Crystal record: NbMoCSi (P3m1)

NbMoCSi was built from WMoCSi (P3m1; itself made from MoC by substitution) by replacing W by Nb.

How was it computed?
We optimised the atoms and lattice with plane-wave PBEsol in VASP, keeping the symmetry. For comparison we relaxed it with the machine-learned potential MACE-MPA-0.

Computing times, on virtual CPUs of a shared server
Method | k-points | One run
PBEsol (VASP) | 16×16×6 | 1.7 min on 1 CPU
rSCAN (VASP) | 16×16×6 | 2.3 min on 2 CPUs
MACE-MPA-0 | n/a | under 1 s on 1 CPU
One run is the wall time to compute the 4-atom cell from scratch, at fixed geometry with those k-points, plus any analysis of its bands, orbitals and charges, which differs between methods.

The formation energy's elemental references include diamond-cubic C. The plasma energy is the unscreened one, from the bands' slopes on the Fermi surface, which was sampled on a fine grid of its own, and not on the k-mesh. It is not the plasmon's energy, which is shifted by transitions between bands. Among metals that have been measured, Drude fits to optical data mostly come within 10% of such values for simple and noble metals. They are up to about 40% lower for transition metals and their compounds, and lower still for strongly correlated ones. The mean over directions is a root mean square. The product ρλ of resistivity and mean free path follows from the Fermi surface alone, which was sampled on a fine grid of its own, and not on the k-mesh. It assumes one mean free path λ for all electrons, and gives neither ρ nor λ by itself. The smaller it is, the less resistivity a thin film's or wire's surfaces add. As a guide to real films it is rough: among metals that have been measured, fits to resistivity against thickness match it for some, and are larger for most, at times tenfold. The mean over directions is a harmonic one.

Where are the atoms?
The crystal is trigonal (P3m1). Its primitive cell in POSCAR format:
NbMoCSi
1.0
2.9734 0 0
-1.4867 2.575 0
0 0 6.7677
C Si Mo Nb
1 1 1 1
Direct
0.3333 0.6667 0.2602
0.3333 0.6667 0.7384
0 0 0.4575
0 0 0.0439

What does the calculation predict?
Method | Formation energy (eV/atom) | Volume per atom (Å³) | Drude plasma energy (mean over directions), in eV | Resistivity times mean free path, ρλ (mean over directions), in 10⁻¹⁶ Ω m²
PBEsol | −0.258 | 12.95 | 3.65 | 12.0
MACE-MPA-0 | −0.206 | 13.02 | n/a | n/a

It has no band gap in PBEsol, and the states at the Fermi level are mainly Mo d and Nb d.

What is known of its stability?
At 0 K, PBEsol finds no imaginary vibration at the zone centre.